Orthorhombic Hf3RuNi2Ge3 from first principles

The starting structure is that of ZrRuGe (Ima2), with the Ru on one of its sites replaced by Ni, and Zr replaced by Hf.

VASP relaxed the atoms and the lattice in PBE, with PBE PAW potentials (Ni_pv, Ge_d, Ru_pv, Hf_pv), a 520 eV cutoff, Gaussian smearing of 0.1 eV and 5×5×5 k-points along the computed cell's own vectors. The spins are collinear and spin–orbit coupling is left out, so no moment has an orbital part. An atom's moment is the part within a sphere round it, so the atoms' moments needn't add up to the cell's.

Computing times, on virtual CPUs of a shared Intel Xeon server
Method | k-points | Work | Runs | Total CPU time
PBE (VASP) | 5×5×5 | 1 cell of 18 atoms, relaxed | 5 | 5.7 h
A total includes any relaxation, mostly from another method's geometry, and further runs for band edges, spin states, other properties or references, whose cells and meshes can differ.

A machine-learned potential finds that the relaxed structure, once disturbed, distorts and gains about 8 meV per atom or more. The PBE formation energy is against the pure elements, each relaxed by the same method, and has no fitted corrections. In a test on known compounds, such values lay typically 0.05 eV per atom from measured enthalpies, and over 0.18 in one case of ten. It doesn't show whether the crystal is stable against other compounds.

The crystal is orthorhombic (Amm2). Its 18-atom cell in JSON:
{"lattice_angstrom": [[-3.8336, 5.6373, 3.2876], [3.8336, -5.6373, 3.2876], [3.8336, 5.6373, -3.2876]], "species": ["Ni", "Ni", "Ni", "Ni", "Ge", "Ge", "Ge", "Ge", "Ge", "Ge", "Ru", "Ru", "Hf", "Hf", "Hf", "Hf", "Hf", "Hf"], "fractional": [[0.5022, 0.8802, 0.622], [0.2583, 0.3802, 0.878], [0.5022, 0.3802, 0.122], [0.2583, 0.8802, 0.378], [0.8395, 0.5105, 0.329], [0.4884, 0.2384, 0.75], [0.8395, 0.0105, 0.829], [0.4884, 0.7384, 0.25], [0.1815, 0.0105, 0.171], [0.1815, 0.5105, 0.671], [0.7503, 0.7503, 0.0], [0.7503, 0.2503, 0.5], [0.5112, 0.4671, 0.5441], [0.5112, 0.9671, 0.0441], [0.0756, 0.3256, 0.25], [0.0756, 0.8256, 0.75], [0.923, 0.4671, 0.9559], [0.923, 0.9671, 0.4559]]}

Spin moments in μB, in the same order of atoms:
PBE: 0.00 0.00 0.00 0.00 0.00 0.00 0.00 0.00 0.00 0.00 0.00 0.00 0.00 0.00 0.00 0.00 0.00 0.00

Property | Method and value
Net spin moment of the 18-atom cell | PBE gives 0.00 μB
Formation energy | PBE gives −0.689 eV/atom
Volume | PBE gives 15.79 Å³ per atom

In PBE the state given has no atom with a moment of 0.1 μB or more, and no gap or one of under 0.1 eV. Its spins started with sizes of 1.5 μB on Ni. The crystal was first relaxed from a start with parallel spins, and two other patterns of signs were then tried at that geometry. Both ended with much the same moments as the first. An order that wasn't tried may lie lower. The relaxation kept the symmetry of the atoms and their starting spins. Any distortions of under 0.02 Å were then averaged out. The crystal started in the space group Ima2 and ended in Amm2.